Relaxed structures: Pt2Al3

A uniaxial stress strained Pt2Al3 along [0001]. Positive strain is tensile. The atoms and the rest of the lattice relaxed, so that the only stress is the imposed one.

Pt2Al3 (P-3m1), -2.4% uniaxial strain along [0001], relaxed in r2SCAN (VASP):
{"group": "P-3m1", "cell": {"a": 4.234, "c": 5.07}, "sites": [["Al", "1a", 0, 0, 0], ["Al", "2d", "1/3", "2/3", 0.648], ["Pt", "2d", "1/3", "2/3", 0.1643]]}

Pt2Al3 (P-3m1), -2.4% uniaxial strain along [0001], relaxed in PBEsol (VASP):
{"group": "P-3m1", "cell": {"a": 4.23, "c": 5.062}, "sites": [["Al", "1a", 0, 0, 0], ["Al", "2d", "1/3", "2/3", 0.6473], ["Pt", "2d", "1/3", "2/3", 0.1623]]}

Pt2Al3 (P-3m1), -2.4% uniaxial strain along [0001], relaxed in rMS-RPBEl (VASP):
{"group": "P-3m1", "cell": {"a": 4.25, "c": 5.073}, "sites": [["Al", "1a", 0, 0, 0], ["Al", "2d", "1/3", "2/3", 0.6479], ["Pt", "2d", "1/3", "2/3", 0.1614]]}

Pt2Al3 (P-3m1), -2.4% uniaxial strain along [0001], relaxed in HSE06 (VASP):
{"group": "P-3m1", "cell": {"a": 4.236, "c": 5.057}, "sites": [["Al", "1a", 0, 0, 0], ["Al", "2d", "1/3", "2/3", 0.6461], ["Pt", "2d", "1/3", "2/3", 0.1609]]}

Pt2Al3 (P-3m1), -2.4% uniaxial strain along [0001], relaxed in LDA (SIESTA):
{"group": "P-3m1", "cell": {"a": 4.207, "c": 5.041}, "sites": [["Al", "1a", 0, 0, 0], ["Al", "2d", "1/3", "2/3", 0.6468], ["Pt", "2d", "1/3", "2/3", 0.162]]}

Pt2Al3 (P-3m1), -1.2% uniaxial strain along [0001], relaxed in r2SCAN (VASP):
{"group": "P-3m1", "cell": {"a": 4.22, "c": 5.132}, "sites": [["Al", "1a", 0, 0, 0], ["Al", "2d", "1/3", "2/3", 0.6476], ["Pt", "2d", "1/3", "2/3", 0.1654]]}

Pt2Al3 (P-3m1), -1.2% uniaxial strain along [0001], relaxed in PBEsol (VASP):
{"group": "P-3m1", "cell": {"a": 4.216, "c": 5.125}, "sites": [["Al", "1a", 0, 0, 0], ["Al", "2d", "1/3", "2/3", 0.647], ["Pt", "2d", "1/3", "2/3", 0.1635]]}

Pt2Al3 (P-3m1), -1.2% uniaxial strain along [0001], relaxed in rMS-RPBEl (VASP):
{"group": "P-3m1", "cell": {"a": 4.236, "c": 5.136}, "sites": [["Al", "1a", 0, 0, 0], ["Al", "2d", "1/3", "2/3", 0.6477], ["Pt", "2d", "1/3", "2/3", 0.1625]]}

Pt2Al3 (P-3m1), -1.2% uniaxial strain along [0001], relaxed in HSE06 (VASP):
{"group": "P-3m1", "cell": {"a": 4.222, "c": 5.119}, "sites": [["Al", "1a", 0, 0, 0], ["Al", "2d", "1/3", "2/3", 0.6458], ["Pt", "2d", "1/3", "2/3", 0.162]]}

Pt2Al3 (P-3m1), -1.2% uniaxial strain along [0001], relaxed in LDA (SIESTA):
{"group": "P-3m1", "cell": {"a": 4.193, "c": 5.103}, "sites": [["Al", "1a", 0, 0, 0], ["Al", "2d", "1/3", "2/3", 0.6465], ["Pt", "2d", "1/3", "2/3", 0.1631]]}

Pt2Al3 (P-3m1), +1.2% uniaxial strain along [0001], relaxed in r2SCAN (VASP):
{"group": "P-3m1", "cell": {"a": 4.193, "c": 5.257}, "sites": [["Al", "1a", 0, 0, 0], ["Al", "2d", "1/3", "2/3", 0.6468], ["Pt", "2d", "1/3", "2/3", 0.1679]]}

Pt2Al3 (P-3m1), +1.2% uniaxial strain along [0001], relaxed in PBEsol (VASP):
{"group": "P-3m1", "cell": {"a": 4.189, "c": 5.249}, "sites": [["Al", "1a", 0, 0, 0], ["Al", "2d", "1/3", "2/3", 0.6462], ["Pt", "2d", "1/3", "2/3", 0.166]]}

Pt2Al3 (P-3m1), +1.2% uniaxial strain along [0001], relaxed in rMS-RPBEl (VASP):
{"group": "P-3m1", "cell": {"a": 4.21, "c": 5.261}, "sites": [["Al", "1a", 0, 0, 0], ["Al", "2d", "1/3", "2/3", 0.6472], ["Pt", "2d", "1/3", "2/3", 0.1648]]}

Pt2Al3 (P-3m1), +1.2% uniaxial strain along [0001], relaxed in HSE06 (VASP):
{"group": "P-3m1", "cell": {"a": 4.195, "c": 5.244}, "sites": [["Al", "1a", 0, 0, 0], ["Al", "2d", "1/3", "2/3", 0.6451], ["Pt", "2d", "1/3", "2/3", 0.1643]]}

Pt2Al3 (P-3m1), +1.2% uniaxial strain along [0001], relaxed in LDA (SIESTA):
{"group": "P-3m1", "cell": {"a": 4.166, "c": 5.227}, "sites": [["Al", "1a", 0, 0, 0], ["Al", "2d", "1/3", "2/3", 0.6456], ["Pt", "2d", "1/3", "2/3", 0.1654]]}

Pt2Al3 (P-3m1), +2.4% uniaxial strain along [0001], relaxed in r2SCAN (VASP):
{"group": "P-3m1", "cell": {"a": 4.181, "c": 5.319}, "sites": [["Al", "1a", 0, 0, 0], ["Al", "2d", "1/3", "2/3", 0.6463], ["Pt", "2d", "1/3", "2/3", 0.1692]]}

Pt2Al3 (P-3m1), +2.4% uniaxial strain along [0001], relaxed in PBEsol (VASP):
{"group": "P-3m1", "cell": {"a": 4.176, "c": 5.311}, "sites": [["Al", "1a", 0, 0, 0], ["Al", "2d", "1/3", "2/3", 0.6458], ["Pt", "2d", "1/3", "2/3", 0.1673]]}

Pt2Al3 (P-3m1), +2.4% uniaxial strain along [0001], relaxed in rMS-RPBEl (VASP):
{"group": "P-3m1", "cell": {"a": 4.197, "c": 5.323}, "sites": [["Al", "1a", 0, 0, 0], ["Al", "2d", "1/3", "2/3", 0.647], ["Pt", "2d", "1/3", "2/3", 0.166]]}

Pt2Al3 (P-3m1), +2.4% uniaxial strain along [0001], relaxed in HSE06 (VASP):
{"group": "P-3m1", "cell": {"a": 4.182, "c": 5.306}, "sites": [["Al", "1a", 0, 0, 0], ["Al", "2d", "1/3", "2/3", 0.6448], ["Pt", "2d", "1/3", "2/3", 0.1655]]}

Pt2Al3 (P-3m1), +2.4% uniaxial strain along [0001], relaxed in LDA (SIESTA):
{"group": "P-3m1", "cell": {"a": 4.153, "c": 5.289}, "sites": [["Al", "1a", 0, 0, 0], ["Al", "2d", "1/3", "2/3", 0.6452], ["Pt", "2d", "1/3", "2/3", 0.1667]]}

Pt2Al3 (P-3m1), +2.4% uniaxial strain along [0001], other dimensions held, relaxed in r2SCAN (VASP):
{"group": "P-3m1", "cell": {"a": 4.207, "c": 5.319}, "sites": [["Al", "1a", 0, 0, 0], ["Al", "2d", "1/3", "2/3", 0.6469], ["Pt", "2d", "1/3", "2/3", 0.1689]]}

Pt2Al3 (P-3m1), +2.4% uniaxial strain along [0001], other dimensions held, relaxed in PBEsol (VASP):
{"group": "P-3m1", "cell": {"a": 4.203, "c": 5.311}, "sites": [["Al", "1a", 0, 0, 0], ["Al", "2d", "1/3", "2/3", 0.6464], ["Pt", "2d", "1/3", "2/3", 0.167]]}

Pt2Al3 (P-3m1), +2.4% uniaxial strain along [0001], other dimensions held, relaxed in rMS-RPBEl (VASP):
{"group": "P-3m1", "cell": {"a": 4.223, "c": 5.323}, "sites": [["Al", "1a", 0, 0, 0], ["Al", "2d", "1/3", "2/3", 0.6476], ["Pt", "2d", "1/3", "2/3", 0.1657]]}

Pt2Al3 (P-3m1), +2.4% uniaxial strain along [0001], other dimensions held, relaxed in HSE06 (VASP):
{"group": "P-3m1", "cell": {"a": 4.208, "c": 5.306}, "sites": [["Al", "1a", 0, 0, 0], ["Al", "2d", "1/3", "2/3", 0.6453], ["Pt", "2d", "1/3", "2/3", 0.1652]]}

Pt2Al3 (P-3m1), +2.4% uniaxial strain along [0001], other dimensions held, relaxed in LDA (SIESTA):
{"group": "P-3m1", "cell": {"a": 4.179, "c": 5.289}, "sites": [["Al", "1a", 0, 0, 0], ["Al", "2d", "1/3", "2/3", 0.6458], ["Pt", "2d", "1/3", "2/3", 0.1663]]}
